Relaxed structures: HoAu2Si2

Films of HoAu2Si2 with (100) faces were cut to different thicknesses. Each has the bulk's composition, and bare surfaces. The in-plane lattice was held at the bulk's, and all atoms relaxed.

HoAu2Si2 (I4/mmm), spin-polarized, relaxed in PBEsol:
{"group": "I4/mmm", "cell": {"a": 4.235, "c": 10.1}, "sites": [["Au", "4d", 0, 0.5, 0.25], ["Ho", "2a", 0, 0, 0], ["Si", "4e", 0, 0, 0.3868]]}

The (100) surface of HoAu2Si2 (I4/mmm), 4.2 Å film, spin-polarized, relaxed in PBEsol:
10
Lattice="10.1004 0 0 0 4.2347 0 0 0 15.1164" pbc="T T F"
Au 2.531 0 6.469
Au 7.569 0 6.469
Si 1.249 2.117 6.477
Si 8.852 2.117 6.477
Ho 5.05 2.117 6.826
Ho 0 0 8.291
Si 3.802 0 8.639
Si 6.299 0 8.639
Au 2.519 2.117 8.648
Au 7.581 2.117 8.648
